Computed properties of AuCu2Sn (P-6m2)

The starting structure is that of SnCu (P6_3/mmc), with half of the Sn replaced by Au in one ordered arrangement.

Method
The geometry is from PBE (VASP, 500 eV cutoff) under symmetry constraints. Values from the machine-learned potential PET-OMAD-S follow a separate relaxation.

Computing times, on virtual CPUs of a shared server
Method | k-points | One run
PBE (VASP) | 10×10×7 | not given
r2SCAN (GPAW) | 10×10×7 | 2.2 min on 2 CPUs
PET-OMAD-S | n/a | under 1 s on 1 CPU
One run is the wall time to compute the 4-atom cell from scratch, at fixed geometry with those k-points, plus any analysis of its bands, orbitals and charges, which differs between methods.

A machine-learned potential finds that this structure, once disturbed, distorts and gains at least 82 meV per atom. The density of states is a broadened average over interpolated bands, and can be 20% or more from the value at the Fermi level itself. The Fermi velocity is from interpolated bands, which at times puts it 10 to 20% too low.

Structure
The crystal is hexagonal, P-6m2 (No. 187), with a = 4.133 Å, c = 4.932 Å. Its sites are Cu 2i (2/3, 1/3, 0.252); Sn 1a (0, 0, 0); Au 1d (1/3, 2/3, 1/2).

Properties
Method | Formation energy (eV/atom) | Volume per atom (Å³) | Density of states at E_F (states/eV per atom) | Mean Fermi velocity (10⁵ m/s)
PBE | 0.070 | 18.24 | 0.43 | 9.2
PET-OMAD-S | 0.070 | 17.13 | n/a | n/a

It has no band gap in PBE.

Stability
At 0 K, PET-OMAD-S finds almost no stiffness against one strain. In PBE it is unstable against its elements.